Relaxed structures: Ag2CdSiS3Te

Biaxial strain was applied to Ag2CdSiS3Te in the (001) plane. Positive strain is tensile. Indices refer to the conventional cell of the ordered crystal (Cm). The atoms and the rest of the lattice relaxed, so that the only stress is the imposed one.

Ag2CdSiS3Te (Cm), relaxed in PBEsol (GPAW):
{"group": "Cm", "cell": {"a": 8.174, "b": 7.864, "c": 7.035, "beta": 124.25}, "sites": [["Ag", "4b", 0.0094, 0.2097, 0.0016], ["Cd", "2a", 0.479, 0, 0.47], ["S", "2a", 0.3545, 0.5, 0.6785], ["S", "4b", 0.3691, 0.2804, 0.2403], ["Si", "2a", 0.4626, 0.5, 0.4631], ["Te", "2a", 0.3328, 0, 0.7417]]}

Ag2CdSiS3Te (Cm), relaxed in LAK (VASP):
{"group": "Cm", "cell": {"a": 8.366, "b": 8.08, "c": 7.331, "beta": 123.64}, "sites": [["Ag", "4b", 0.0021, 0.2176, 0.9982], ["Cd", "2a", 0.49, 0, 0.4764], ["S", "2a", 0.3609, 0.5, 0.6715], ["S", "4b", 0.3724, 0.2857, 0.2529], ["Si", "2a", 0.4607, 0.5, 0.4597], ["Te", "2a", 0.3252, 0, 0.7272]]}

Ag2CdSiS3Te (Cm), +0.8% biaxial strain in the (001) plane, relaxed in HSE06 (VASP):
{"group": "Cm", "cell": {"a": 8.319, "b": 8.04, "c": 7.128, "beta": 124.31}, "sites": [["Ag", "4b", 0.0039, 0.2198, 0.9998], ["Cd", "2a", 0.4883, 0, 0.4722], ["S", "2a", 0.3616, 0.5, 0.6789], ["S", "4b", 0.37, 0.2844, 0.2483], ["Si", "2a", 0.4616, 0.5, 0.4617], ["Te", "2a", 0.3266, 0, 0.7279]]}

Ag2CdSiS3Te (Cm), +0.8% biaxial strain in the (001) plane, relaxed in PBEsol (GPAW):
{"group": "Cm", "cell": {"a": 8.239, "b": 7.928, "c": 6.997, "beta": 124.71}, "sites": [["Ag", "4b", 0.0096, 0.2119, 0.002], ["Cd", "2a", 0.4798, 0, 0.4698], ["S", "2a", 0.3553, 0.5, 0.6798], ["S", "4b", 0.3686, 0.2809, 0.2397], ["Si", "2a", 0.462, 0.5, 0.4629], ["Te", "2a", 0.3324, 0, 0.7411]]}

Ag2CdSiS3Te (Cm), +0.8% biaxial strain in the (001) plane, relaxed in r2SCAN (VASP):
{"group": "Cm", "cell": {"a": 8.306, "b": 8.009, "c": 7.086, "beta": 124.44}, "sites": [["Ag", "4b", 0.4903, 0.2891, 0.9989], ["Cd", "2a", 0.0197, 0.5, 0.5291], ["S", "2a", 0.1446, 0, 0.3254], ["S", "4b", 0.1291, 0.216, 0.7551], ["Si", "2a", 0.039, 0, 0.5383], ["Te", "2a", 0.1719, 0.5, 0.2623]]}

Ag2CdSiS3Te (Cm), +1.6% biaxial strain in the (001) plane, relaxed in HSE06 (VASP):
{"group": "Cm", "cell": {"a": 8.385, "b": 8.104, "c": 7.093, "beta": 124.78}, "sites": [["Ag", "4b", 0.0041, 0.2211, 0.0003], ["Cd", "2a", 0.4889, 0, 0.4724], ["S", "2a", 0.3622, 0.5, 0.6797], ["S", "4b", 0.3696, 0.2849, 0.2477], ["Si", "2a", 0.4611, 0.5, 0.4614], ["Te", "2a", 0.3263, 0, 0.7277]]}

Ag2CdSiS3Te (Cm), +1.6% biaxial strain in the (001) plane, relaxed in PBEsol (GPAW):
{"group": "Cm", "cell": {"a": 8.305, "b": 7.991, "c": 6.959, "beta": 125.19}, "sites": [["Ag", "4b", 0.0098, 0.2141, 0.0025], ["Cd", "2a", 0.4806, 0, 0.4696], ["S", "2a", 0.3561, 0.5, 0.6811], ["S", "4b", 0.3681, 0.2813, 0.2391], ["Si", "2a", 0.4614, 0.5, 0.4627], ["Te", "2a", 0.332, 0, 0.7405]]}

Ag2CdSiS3Te (Cm), +1.6% biaxial strain in the (001) plane, relaxed in r2SCAN (VASP):
{"group": "Cm", "cell": {"a": 8.371, "b": 8.072, "c": 7.049, "beta": 124.91}, "sites": [["Ag", "4b", 0.0099, 0.2129, 0.0016], ["Cd", "2a", 0.481, 0, 0.4708], ["S", "2a", 0.3561, 0.5, 0.6757], ["S", "4b", 0.3704, 0.2845, 0.2443], ["Si", "2a", 0.4604, 0.5, 0.4615], ["Te", "2a", 0.3278, 0, 0.7373]]}

Ag2CdSiS3Te (Cm), +2.4% biaxial strain in the (001) plane, relaxed in HSE06 (VASP):
{"group": "Cm", "cell": {"a": 8.451, "b": 8.168, "c": 7.058, "beta": 125.26}, "sites": [["Ag", "4b", 0.0043, 0.2223, 0.0007], ["Cd", "2a", 0.4895, 0, 0.4726], ["S", "2a", 0.3629, 0.5, 0.6804], ["S", "4b", 0.3691, 0.2854, 0.2471], ["Si", "2a", 0.4607, 0.5, 0.461], ["Te", "2a", 0.3261, 0, 0.7274]]}

Ag2CdSiS3Te (Cm), +2.4% biaxial strain in the (001) plane, relaxed in PBEsol (GPAW):
{"group": "Cm", "cell": {"a": 8.37, "b": 8.054, "c": 6.921, "beta": 125.66}, "sites": [["Ag", "4b", 0.0098, 0.2162, 0.003], ["Cd", "2a", 0.4817, 0, 0.4694], ["S", "2a", 0.3572, 0.5, 0.6827], ["S", "4b", 0.3674, 0.2817, 0.2385], ["Si", "2a", 0.4609, 0.5, 0.4625], ["Te", "2a", 0.3317, 0, 0.7396]]}

Ag2CdSiS3Te (Cm), +2.4% biaxial strain in the (001) plane, relaxed in r2SCAN (VASP):
{"group": "Cm", "cell": {"a": 8.437, "b": 8.136, "c": 7.01, "beta": 125.38}, "sites": [["Ag", "4b", 0.0102, 0.2148, 0.0021], ["Cd", "2a", 0.4817, 0, 0.4708], ["S", "2a", 0.3569, 0.5, 0.6768], ["S", "4b", 0.3698, 0.285, 0.2436], ["Si", "2a", 0.4598, 0.5, 0.4612], ["Te", "2a", 0.3274, 0, 0.7368]]}

Ag2CdSiS3Te (Cm), +2.4% biaxial strain in the (001) plane, relaxed in LAK (VASP):
{"group": "Cm", "cell": {"a": 8.567, "b": 8.27, "c": 7.235, "beta": 125.16}, "sites": [["Ag", "4b", 0.0012, 0.221, 0.9987], ["Cd", "2a", 0.4912, 0, 0.4761], ["S", "2a", 0.3633, 0.5, 0.6739], ["S", "4b", 0.3714, 0.2874, 0.2515], ["Si", "2a", 0.4604, 0.5, 0.4596], ["Te", "2a", 0.3258, 0, 0.7271]]}

Ag2CdSiS3Te (Cm), +2.4% biaxial strain in the (001) plane, other dimensions held, relaxed in HSE06 (VASP):
{"group": "Cm", "cell": {"a": 8.451, "b": 8.168, "c": 7.218, "beta": 124.48}, "sites": [["Ag", "4b", 0.0004, 0.2256, 0.9996], ["Cd", "2a", 0.4933, 0, 0.4742], ["S", "2a", 0.3654, 0.5, 0.6797], ["S", "4b", 0.3699, 0.2857, 0.2505], ["Si", "2a", 0.4613, 0.5, 0.461], ["Te", "2a", 0.3254, 0, 0.722]]}

Ag2CdSiS3Te (Cm), +2.4% biaxial strain in the (001) plane, other dimensions held, relaxed in PBEsol (GPAW):
{"group": "Cm", "cell": {"a": 8.37, "b": 8.054, "c": 7.088, "beta": 124.88}, "sites": [["Ag", "4b", 0.0041, 0.2198, 0.0016], ["Cd", "2a", 0.4883, 0, 0.4714], ["S", "2a", 0.363, 0.5, 0.685], ["S", "4b", 0.3665, 0.2819, 0.2415], ["Si", "2a", 0.4619, 0.5, 0.4622], ["Te", "2a", 0.3315, 0, 0.7322]]}

Ag2CdSiS3Te (Cm), +2.4% biaxial strain in the (001) plane, other dimensions held, relaxed in r2SCAN (VASP):
{"group": "Cm", "cell": {"a": 8.437, "b": 8.136, "c": 7.178, "beta": 124.61}, "sites": [["Ag", "4b", 0.0044, 0.2182, 0.0006], ["Cd", "2a", 0.4879, 0, 0.4727], ["S", "2a", 0.362, 0.5, 0.6782], ["S", "4b", 0.3695, 0.2851, 0.2471], ["Si", "2a", 0.4609, 0.5, 0.461], ["Te", "2a", 0.3272, 0, 0.7297]]}
